Tetragonal BeOsSi from first principles

The starting structure is a calculated one, made by putting other elements into a structure from the Materials Project or the Crystallography Open Database and relaxing it with the learned potential PET-OMat.

r2SCAN: meta-GGA DFT (VASP), gave the structure
HSE06: hybrid DFT (VASP), relaxed for itself

Computing times, on virtual CPUs of a shared Intel Xeon server
Method | k-points | One run
r2SCAN (VASP) | 9×9×9 | 26 s on 1 CPU
LAK (VASP) | 9×9×9 | 38 s on 1 CPU
MN12-SX (VASP) | 5×5×5 | 2.8 min on 1 CPU
HSE06 (VASP) | 5×5×5 | 2.4 min on 2 CPUs
RPA@r2SCAN (VASP) | n/a | 14 min on 8 CPUs
One run is the wall time to compute the 3-atom cell from scratch, at fixed geometry with those k-points, plus any analysis of its bands, orbitals and charges, which differs between methods. Semilocal runs correct the energies, forces and stresses of HSE06 (VASP) for a coarse k-mesh, and a single run's time leaves them out. The RPA's time for a cell covers about twenty starts of its program, on the primitive cell and several k-meshes, which count as one run.

Spin-orbit coupling is left out of the gap, though the crystal holds Os. A mobility here is the drift mobility that phonons alone allow, with no impurities, defects or alloy disorder; a Hall mobility can be 0.6 to 2 times that. It is from the Boltzmann equation at the r2SCAN geometry, with bands fitted to a separate HSE06 run and spin–orbit coupling added. The phonons and couplings are PBEsol's, as the program for them takes no meta-GGA. The phonons are adjusted to match the speeds of sound and zone-centre vibrations of r2SCAN (VASP), and PBEsol's permittivity is lowered by a rule tuned to measured ones. In tests with r2SCAN the mobility was 0.7 to 1.2 times the highest measured one for the purest crystals (Si, Ge, GaAs and InP). Across 33 crystals this ratio was typically 1.3, as it was with PBEsol, and between 0.8 and 5 in four cases out of five. A change of under about 10% can be numerical. For electrons and holes, two kinds of valley lie so close in energy that HSE06's usual error could change the mobility greatly. The HSE06 k-mesh is coarse, which can put its gap about 0.1 eV off.

Property | Method and value
Band gap (eV) | r2SCAN gives 0.67, HSE06 gives 1.22
Formation energy (eV/atom) | r2SCAN gives −0.519, HSE06 gives −0.637
Volume per atom (Å³) | r2SCAN gives 11.32, HSE06 gives 11.22
Electron mobility at 300 K (mean over directions), in cm²/(V s) | r2SCAN gives 222

In r2SCAN the gap is indirect; the valence edge is mainly Os p, Be p and Si p; the conduction edge is mainly Os d.

At 0 K, r2SCAN finds no imaginary vibration at the zone centre. The RPA's numerical error is about 5 meV per atom in a crystal with a clear gap and 15 in one without, or at times three times that, so it doesn't resolve smaller differences. In RPA@r2SCAN (VASP), at the r2SCAN geometry, this crystal's formation energy from the elements is −0.474 eV/atom.

The crystal is tetragonal (I4mm). Its primitive cell in JSON:
{"lattice_angstrom": [[0.0, -2.9904, 0.0], [-2.9904, 0.0, 0.0], [1.4952, -1.4952, -3.7979]], "species": ["Be", "Si", "Os"], "fractional": [[0.3363, 0.6637, 0.3275], [0.6713, 0.3287, 0.6574], [0.0, 0.0, 0.9999]]}